Relaxed structures: MgAl2O4

In MgAl2O4, one O atom in 16 was replaced by H, As or Br. All runs used one cell of 28 atoms, in which the atoms and the lattice relaxed.

MgAl2O4 (I41/amd), relaxed in r2SCAN (VASP):
{"group": "I4_1/amd", "origin": 2, "cell": {"a": 5.712, "c": 8.077}, "sites": [["Al", "8d", 0, 0, 0.5], ["Mg", "4a", 0, 0.25, 0.875], ["O", "16h", 0, 0.0271, 0.2635]]}

MgAl2O4 (I41/amd), relaxed in PBEsol (VASP):
{"group": "I4_1/amd", "origin": 2, "cell": {"a": 5.732, "c": 8.105}, "sites": [["Al", "8d", 0, 0, 0.5], ["Mg", "4a", 0, 0.25, 0.875], ["O", "16h", 0, 0.027, 0.2635]]}

H substituting for O in MgAl2O4 (I41/amd), 1 in 16, spin-polarized, relaxed in r2SCAN (VASP) (doubtful: the result may have an error that comes from the set-up or the analysis):
28
Lattice="0.09 -4.0559 -4.0559 0 -4.0298 4.0298 -8.1256 0.0903 0.0903" pbc="T T T"
O -0.79 -3.146 -3.146
Al -0.963 -5.011 -2.965
Al -7.002 -3.017 -3.017
O -5.092 -2.919 -2.919
O -2.855 -5.12 -2.85
Mg -1.84 -1.957 -1.957
O -2.855 -6.879 -1.09
O -1.032 -5.113 -1.083
O -6.859 -2.966 -1.114
O -5.141 -1.092 -1.092
Al -0.963 -6.995 -0.981
Al -2.968 -4.994 -0.964
Al -4.985 -3.011 -0.997
Al -7.043 -1.038 -1.038
O -4.857 -4.915 -0.886
O -3.074 -3.076 -0.866
H -1.495 -0.643 -0.643
Mg -4.018 0.032 0.032
Mg -8.045 -3.894 0.136
O -4.923 -3.098 0.931
O -7.289 -0.888 0.888
Al -4.985 -5.027 1.019
O -3.074 -4.896 0.954
O -6.859 -5.144 1.064
Al -3.034 -2.973 1.057
O -1.134 -2.875 1.155
Mg -6.101 -1.975 2.055
O -7.289 -3.141 3.141

H substituting for O in MgAl2O4 (I41/amd), 1 in 16, spin-polarized, relaxed in PBEsol (VASP) (doubtful: this method may have relaxed the cell to another structure than the given one):
28
Lattice="0.0306 -4.0626 -4.0626 0 -4.0892 4.0892 -8.1596 0.0305 0.0305" pbc="T T T"
Mg -4.022 -4.04 -4.04
O -0.894 -3.186 -3.186
Al -1.002 -5.076 -2.96
Al -7.114 -3.028 -3.028
O -2.91 -5.182 -2.904
O -5.198 -2.928 -2.928
Mg -2.021 -2.03 -2.03
O -2.91 -6.994 -1.093
O -1.099 -5.168 -1.079
O -7.012 -2.919 -1.11
O -5.174 -1.113 -1.113
Al -1.002 -7.05 -0.986
Al -3.052 -5.071 -0.982
Al -5.074 -3.05 -0.999
Al -7.041 -1.003 -1.003
O -4.971 -4.971 -0.882
O -3.154 -3.151 -0.884
H -0.94 -0.899 -0.899
Mg -8.131 -4.005 0.084
O -3.154 -4.973 0.938
O -4.981 -3.159 0.93
O -7.292 -0.903 0.892
Al -5.074 -5.088 1.039
Al -3.059 -3.045 1.044
O -7.012 -5.199 1.17
O -1.133 -2.926 1.163
Mg -6.136 -2.035 2.054
O -7.292 -3.197 3.186

As substituting for O in MgAl2O4 (I41/amd), 1 in 16, relaxed in r2SCAN (VASP):
28
Lattice="-0.0234 -4.103 -4.103 0 -4.113 4.113 -8.2836 -0.0234 -0.0234" pbc="T T T"
O -7.318 -4.995 -3.169
O -0.907 -3.23 -3.23
Al -7.188 -3.078 -3.078
O -5.161 -2.981 -2.981
O -3.025 -5.156 -2.851
Al -0.99 -5.093 -2.93
Mg -2.639 -2.539 -2.539
Mg -6.203 -6.137 -2.024
O -7.034 -3.022 -1.16
O -5.275 -1.17 -1.17
As -1.176 -1.207 -1.207
O -1.129 -5.18 -1.067
O -3.025 -6.964 -1.043
Al -0.99 -7.043 -0.981
Al -3.192 -5.099 -0.986
Al -5.186 -3.118 -1.01
Al -7.12 -1.026 -1.026
O -7.318 -7.282 -0.882
O -5.098 -5.015 -0.902
O -3.315 -3.226 -0.859
Mg -4.09 -0.113 -0.113
Mg -8.265 -4.06 0.053
O -3.315 -4.972 0.887
O -5.06 -3.165 0.948
Al -5.186 -5.123 0.995
O -7.034 -5.273 1.091
Al -3.111 -3.051 1.062
O -1.159 -2.902 1.211

As substituting for O in MgAl2O4 (I41/amd), 1 in 16, relaxed in PBEsol (VASP):
28
Lattice="-0.0283 -4.115 -4.115 0 -4.1241 4.1241 -8.3014 -0.0284 -0.0284" pbc="T T T"
O -7.339 -5.012 -3.181
O -0.913 -3.233 -3.233
Al -7.21 -3.088 -3.088
O -5.165 -2.993 -2.993
O -3.034 -5.168 -2.861
Al -0.995 -5.108 -2.942
Mg -2.666 -2.564 -2.564
Mg -6.22 -6.155 -2.031
O -7.055 -3.036 -1.167
O -5.291 -1.179 -1.179
As -1.193 -1.218 -1.218
O -1.138 -5.195 -1.071
Al -0.995 -7.066 -0.984
O -3.034 -6.985 -1.044
Al -3.196 -5.112 -0.988
Al -5.198 -3.129 -1.015
Al -7.144 -1.033 -1.033
O -7.339 -7.305 -0.888
O -5.11 -5.031 -0.907
O -3.318 -3.232 -0.859
Mg -4.096 -0.125 -0.125
Mg -8.288 -4.078 0.046
O -3.318 -4.984 0.892
O -5.07 -3.175 0.95
Al -5.198 -5.139 0.995
O -7.055 -5.291 1.088
Al -3.114 -3.059 1.065
O -1.16 -2.913 1.211

Br substituting for O in MgAl2O4 (I41/amd), 1 in 16, relaxed in r2SCAN (VASP):
28
Lattice="0.009 -4.128 -4.128 0 -4.1447 4.1447 -8.2987 0.009 0.009" pbc="T T T"
O -0.879 -3.271 -3.271
Al -7.187 -3.086 -3.086
O -5.192 -2.978 -2.978
O -2.947 -5.154 -2.867
Al -0.971 -5.11 -2.872
Mg -2.639 -2.601 -2.601
Mg -6.206 -6.181 -2.036
O -5.23 -1.176 -1.176
Br -1.186 -1.203 -1.203
O -7.062 -2.972 -1.147
O -2.947 -7.011 -1.01
Al -0.971 -7.016 -0.965
O -1.1 -5.166 -1.021
Al -3.163 -5.114 -0.969
Al -5.175 -3.124 -0.999
Al -7.041 -1.019 -1.019
O -5.082 -5.035 -0.89
O -3.274 -3.222 -0.856
Mg -4.148 -0.068 -0.068
Mg -8.226 -4.016 0.129
O -3.274 -5.001 0.923
O -7.37 -0.908 0.904
Al -5.175 -5.144 1.021
O -5.054 -3.187 0.958
Al -3.113 -3.064 1.081
O -7.062 -5.292 1.173
O -1.152 -2.878 1.266
O -7.37 -3.241 3.237

Br substituting for O in MgAl2O4 (I41/amd), 1 in 16, relaxed in PBEsol (VASP):
28
Lattice="0.0053 -4.1412 -4.1412 0 -4.1551 4.1551 -8.3171 0.0053 0.0053" pbc="T T T"
O -0.881 -3.277 -3.277
Al -7.207 -3.097 -3.097
O -5.203 -2.992 -2.992
O -2.956 -5.168 -2.88
Al -0.975 -5.126 -2.885
Mg -2.656 -2.618 -2.618
Mg -6.223 -6.201 -2.046
O -7.084 -2.985 -1.153
O -5.243 -1.184 -1.184
Br -1.195 -1.208 -1.208
O -2.956 -7.035 -1.013
Al -0.975 -7.04 -0.971
O -1.107 -5.18 -1.025
Al -3.168 -5.129 -0.973
Al -5.188 -3.136 -1.005
Al -7.064 -1.025 -1.025
O -5.096 -5.053 -0.898
O -3.278 -3.228 -0.859
Mg -4.158 -0.075 -0.075
Mg -8.249 -4.03 0.125
O -3.278 -5.014 0.927
O -7.385 -0.915 0.903
Al -5.188 -5.16 1.019
O -5.067 -3.197 0.958
Al -3.119 -3.072 1.083
O -7.084 -5.308 1.17
O -1.153 -2.888 1.267
O -7.385 -3.252 3.24
